Relaxed structures: Ti3MoC3N

In Ti3MoC3N, every Mo atom was replaced by V or W. Each began in the structure of Ti3MoC3N, and the atoms and the lattice relaxed within its symmetry.

Ti3WC3N (R3m), relaxed in r2SCAN:
{"group": "R3m", "cell": {"a": 3.044, "c": 29.924}, "sites": [["C", "3a", 0, 0, 0.2511], ["C", "3a", 0, 0, 0.5], ["C", "3a", 0, 0, 0.7491], ["N", "3a", 0, 0, 0], ["Ti", "3a", 0, 0, 0.1242], ["Ti", "3a", 0, 0, 0.3752], ["Ti", "3a", 0, 0, 0.6247], ["W", "3a", 0, 0, 0.8757]]}

Ti3WC3N (R3m), relaxed in PBEsol:
{"group": "R3m", "cell": {"a": 3.025, "c": 29.727}, "sites": [["C", "3a", 0, 0, 0.2512], ["C", "3a", 0, 0, 0.4998], ["C", "3a", 0, 0, 0.7491], ["N", "3a", 0, 0, 0], ["Ti", "3a", 0, 0, 0.1241], ["Ti", "3a", 0, 0, 0.375], ["Ti", "3a", 0, 0, 0.6252], ["W", "3a", 0, 0, 0.8757]]}
